Relaxed structures: Au3Ag3Ga

Films of Au3Ag3Ga were cut with (0001), (10-10) or (10-11) faces. Each has the bulk's composition, and bare surfaces. Indices refer to the conventional cell of the ordered crystal (P63/m). The in-plane lattice was held at the bulk's, and all atoms relaxed.

The (0001) surface of Au3Ag3Ga (P63/m), 11.8 Å film, relaxed in PBEsol:
35
Lattice="7.561 0 0 -3.7805 6.548 0 0 0 22.412" pbc="T T F"
Ga 0 4.365 6.429
Ag 4.316 0.624 6.486
Au -0.506 1.616 6.505
Ag 2.163 2.498 6.486
Ag 4.863 3.425 6.486
Au 2.634 5.301 6.505
Au -2.127 6.178 6.505
Ga 3.781 2.183 8.818
Au 5.899 0.379 8.858
Au 1.159 1.249 8.858
Ag -1.053 3.138 8.869
Ag 1.59 4.067 8.869
Au 4.283 4.92 8.858
Ag -0.536 5.891 8.869
Ag 4.316 0.653 11.206
Au -0.507 1.609 11.206
Ag 2.188 2.484 11.206
Ag 4.837 3.411 11.206
Ga 0 4.365 11.206
Au 2.64 5.305 11.206
Au -2.134 6.182 11.206
Ag -1.053 3.138 13.543
Ag 1.59 4.067 13.543
Ag -0.536 5.891 13.543
Au 5.899 0.379 13.554
Au 1.159 1.249 13.554
Ga 3.781 2.183 13.594
Au 4.283 4.92 13.554
Ag 4.316 0.624 15.926
Au -0.506 1.616 15.907
Ag 2.163 2.498 15.926
Ag 4.863 3.425 15.926
Au 2.634 5.301 15.907
Au -2.127 6.178 15.907
Ga 0 4.365 15.983

The (10-10) surface of Au3Ag3Ga (P63/m), 13.1 Å film, relaxed in PBEsol:
28
Lattice="7.561 0 0 0 4.7064 0 0 0 25.3307" pbc="T T F"
Ag 3.35 1.177 6.681
Au 1.968 3.53 6.76
Ga 4.422 3.53 7.206
Au 6.869 3.53 7.395
Au 0.764 1.177 7.821
Ag 5.568 1.177 8.355
Ag 1.231 3.53 9.426
Ag 3.002 1.177 9.527
Ag 5.894 3.53 10.054
Ga 0.082 1.177 10.469
Au 3.345 3.53 11.193
Au 5.096 1.177 11.335
Ag 0.47 3.53 12.026
Au 2.135 1.177 12.237
Au 5.426 3.53 13.094
Ag 7.091 1.177 13.305
Au 2.465 3.53 13.995
Au 4.216 1.177 14.138
Ga 7.479 3.53 14.862
Ag 1.667 1.177 15.277
Ag 4.559 3.53 15.804
Ag 6.33 1.177 15.905
Ag 1.993 3.53 16.975
Au 6.797 3.53 17.51
Au 0.692 1.177 17.936
Ga 3.139 1.177 18.125
Au 5.593 1.177 18.571
Ag 4.211 3.53 18.65

The (10-11) surface of Au3Ag3Ga (P63/m), 7.6 Å film, relaxed in PBEsol:
28
Lattice="7.561 0 0 -3.7805 8.0639 0 0 0 20.1833" pbc="T T F"
Au 1.206 1.597 6.777
Ga -0.012 5.486 6.931
Au 6.101 0.884 7.156
Ag 4.97 4.744 7.168
Ag 3.397 0.049 7.424
Ag 2.235 4.037 7.541
Au -3.086 7.28 8.016
Au -0.464 3.278 8.217
Ag 4.29 2.461 8.598
Ag 1.795 6.687 8.568
Ag -0.888 6.125 9.374
Au 1.777 1.688 9.509
Ga 3.779 5.109 9.616
Au 6.349 1.035 9.978
Au 1.212 4.459 10.206
Ga 3.782 0.385 10.568
Au -1.777 3.806 10.674
Ag -2.892 7.433 10.81
Ag 3.271 3.033 11.585
Ag 1.985 6.87 11.615
Au 0.464 2.216 11.967
Au -0.695 6.278 12.167
Ag 5.326 1.457 12.642
Ag 4.164 5.445 12.76
Ag 2.591 0.75 13.015
Au 1.46 4.61 13.027
Ga 0.012 0.008 13.252
Au -1.206 3.897 13.406
